Triclinic C2H7ClN4O4Se from first principles

C2H7ClN4O4Se was derived from C2H7ClN4O4S (P-1) by replacing S by Se.

HSE06+D3: hybrid DFT (VASP), gave the structure
r2SCAN+D3(BJ): meta-GGA DFT (our DFT code), relaxed for itself
HISS: hybrid DFT (our DFT code), at the HSE06+D3 geometry

Computing times, on virtual CPUs of a shared AMD EPYC server
Method | k-points | One run
HSE06+D3 (VASP) | 3×2×2 | not given
r2SCAN+D3(BJ) (our DFT code) | 4×3×3 | 2.2 min on 1 CPU
HISS (our DFT code) | 2×2×2 | 2.2 min on 1 CPU
One run is the wall time to compute the 38-atom cell from scratch, at fixed geometry with those k-points, plus any analysis of its bands, orbitals and charges, which differs between methods. Semilocal runs correct the energies, forces and stresses of HSE06+D3 (VASP) for a coarse k-mesh, and a single run's time leaves them out.

The formation energy's elemental references include diamond-cubic C. HSE06+D3 (VASP): In tests on layered crystals, this functional mostly had a layer's own lattice within 1%, but put the layers 2 to 3% too far apart. HISS is a doubly range-separated hybrid on PBE, with exact exchange only at middle range. The HSE06+D3 k-mesh is coarse, which can put its gap about 0.05 eV off.

Band gap (eV): HSE06+D3 gives 4.02, r2SCAN+D3(BJ) gives 3.15, HISS gives 4.45
Formation energy (eV/atom): r2SCAN+D3(BJ) gives −0.249
Volume per atom (Å³): HSE06+D3 gives 11.01, r2SCAN+D3(BJ) gives 10.76

The machine-learned potential MACE-MPA-0+D3(BJ) has no result, as it relaxes the crystal to another structure.

At 0 K, rVV10 in our DFT code finds no imaginary vibration at the zone centre.

Triclinic, P-1 (No. 2), with a = 5.753 Å, b = 8.454 Å, c = 9.441 Å, α = 107.5°, β = 92.3°, γ = 105.5°
H 2i (0.029, 0.453, 0.678), 2i (0.161, 0.369, 0.221), 2i (0.377, 0.412, 0.103), 2i (0.310, 0.142, 0.578), 2i (0.294, 0.344, 0.579), 2i (0.948, 0.002, 0.278), 2i (0.158, 0.903, 0.189)
C 2i (0.208, 0.596, 0.176), 2i (0.055, 0.229, 0.696)
N 2i (0.036, 0.633, 0.266), 2i (0.257, 0.452, 0.172), 2i (0.224, 0.235, 0.605), 2i (0.023, 0.903, 0.255)
O 2i (0.274, 0.583, 0.560), 2i (0.873, 0.211, 0.274), 2i (0.459, 0.195, 0.244), 2i (0.623, 0.131, 0.443)
Se 2i (0.364, 0.730, 0.066)
Cl 2i (0.667, 0.237, 0.349)